Relaxed structures: Si

The amount of P in Si was varied, by putting it in place of one Si atom in cells of 54, 32 and 16 atoms. In each cell the atoms and the lattice relaxed.

P substituting for Si in Si (Fd-3m), 1.85% P, relaxed in PBEsol (GPAW):
{"group": "F-43m", "cell": {"a": 16.298}, "sites": [["P", "4d", 0.25, 0.25, 0.75], ["Si", "4b", 0, 0, 0.5], ["Si", "16e", 0.0832, 0.0832, 0.4168], ["Si", "16e", 0.0834, 0.0834, 0.0834], ["Si", "16e", 0.1667, 0.1667, 0.8333], ["Si", "16e", 0.1667, 0.1667, 0.1667], ["Si", "24f", 0, 0, 0.1661], ["Si", "24g", 0.0835, 0.25, 0.25], ["Si", "48h", 0.0004, 0.1667, 0.3333], ["Si", "48h", 0.0835, 0.0835, 0.7491]]}

P substituting for Si in Si (Fd-3m), 3.12% P, relaxed in PBEsol (GPAW):
{"group": "I-43m", "cell": {"a": 10.849}, "sites": [["P", "2a", 0, 0, 0], ["Si", "6b", 0, 0, 0.5], ["Si", "8c", 0.1242, 0.1242, 0.1242], ["Si", "24g", 0.0017, 0.2493, 0.7507], ["Si", "24g", 0.1245, 0.3743, 0.3743]]}

P substituting for Si in Si (Fd-3m), 6.25% P, relaxed in PBEsol (GPAW):
{"group": "F-43m", "cell": {"a": 10.83}, "sites": [["P", "4d", 0.25, 0.25, 0.75], ["Si", "4c", 0.25, 0.25, 0.25], ["Si", "16e", 0.1242, 0.1242, 0.8758], ["Si", "16e", 0.1254, 0.1254, 0.3746], ["Si", "24f", 0, 0, 0.2517]]}
